Relaxed structures: Co7Ga3

In Co7Ga3, every Co atom was replaced by Ni, Ru or Ir. Each began in the structure of Co7Ga3, and the atoms and the lattice relaxed within its symmetry.

Co7Ga3 (C2/m), spin-polarized, relaxed in HSE06 (doubtful):
{"group": "C2/m", "cell": {"a": 12.466, "b": 4.11, "c": 5.034, "beta": 106.17}, "sites": [["Co", "2a", 0, 0, 0], ["Co", "4i", 0.0961, 0.5, 0.3915], ["Co", "4i", 0.1, 0.5, 0.8959], ["Co", "4i", 0.1992, 0, 0.8019], ["Ga", "2c", 0, 0, 0.5], ["Ga", "4i", 0.2028, 0, 0.2953]]}

Ni7Ga3 (C2/m), relaxed in HSE06:
{"group": "C2/m", "cell": {"a": 12.836, "b": 3.666, "c": 5.005, "beta": 106.55}, "sites": [["Ga", "2c", 0, 0, 0.5], ["Ga", "4i", 0.1931, 0, 0.1308], ["Ni", "2a", 0, 0, 0], ["Ni", "4i", 0.0964, 0.5, 0.3212], ["Ni", "4i", 0.1068, 0.5, 0.8267], ["Ni", "4i", 0.2027, 0, 0.6215]]}

Ru7Ga3 (C2/m), unstable to distortion according to a learned potential, relaxed in PBEsol:
{"group": "C2/m", "cell": {"a": 12.451, "b": 4.329, "c": 5.191, "beta": 104.02}, "sites": [["Ga", "2c", 0, 0, 0.5], ["Ga", "4i", 0.1996, 0, 0.2882], ["Ru", "2a", 0, 0, 0], ["Ru", "4i", 0.0898, 0.5, 0.9173], ["Ru", "4i", 0.1036, 0.5, 0.4193], ["Ru", "4i", 0.1993, 0, 0.8006]]}

Ru7Ga3 (C2/m), unstable to distortion according to a learned potential, relaxed in HSE06:
{"group": "C2/m", "cell": {"a": 12.447, "b": 4.323, "c": 5.193, "beta": 103.93}, "sites": [["Ga", "2c", 0, 0, 0.5], ["Ga", "4i", 0.2009, 0, 0.2907], ["Ru", "2a", 0, 0, 0], ["Ru", "4i", 0.0897, 0.5, 0.9181], ["Ru", "4i", 0.1024, 0.5, 0.4158], ["Ru", "4i", 0.1987, 0, 0.803]]}

Ir7Ga3 (C2/m), unstable to distortion according to a learned potential, relaxed in HSE06:
{"group": "C2/m", "cell": {"a": 12.091, "b": 4.523, "c": 5.313, "beta": 101.48}, "sites": [["Ga", "2c", 0, 0, 0.5], ["Ga", "4i", 0.1997, 0, 0.2668], ["Ir", "2a", 0, 0, 0], ["Ir", "4i", 0.0909, 0.5, 0.917], ["Ir", "4i", 0.1055, 0.5, 0.423], ["Ir", "4i", 0.1926, 0, 0.7667]]}

Ir7Ga3 (C2/m), held on the lattice of Co7Ga3, relaxed in PBEsol:
{"group": "C2/m", "cell": {"a": 11.632, "b": 4.03, "c": 4.882, "beta": 103.84}, "sites": [["Ga", "2c", 0, 0, 0.5], ["Ga", "4i", 0.195, 0, 0.1829], ["Ir", "2a", 0, 0, 0], ["Ir", "4i", 0.085, 0.5, 0.3703], ["Ir", "4i", 0.1212, 0.5, 0.8979], ["Ir", "4i", 0.2011, 0, 0.6643]]}

Ir7Ga3 (C2/m), held on the lattice of Co7Ga3, relaxed in HSE06:
{"group": "C2/m", "cell": {"a": 12.453, "b": 4.11, "c": 5.033, "beta": 106.11}, "sites": [["Ga", "2c", 0, 0, 0.5], ["Ga", "4i", 0.1956, 0, 0.1537], ["Ir", "2a", 0, 0, 0], ["Ir", "4i", 0.0827, 0.5, 0.3648], ["Ir", "4i", 0.1211, 0.5, 0.8932], ["Ir", "4i", 0.2049, 0, 0.64]]}
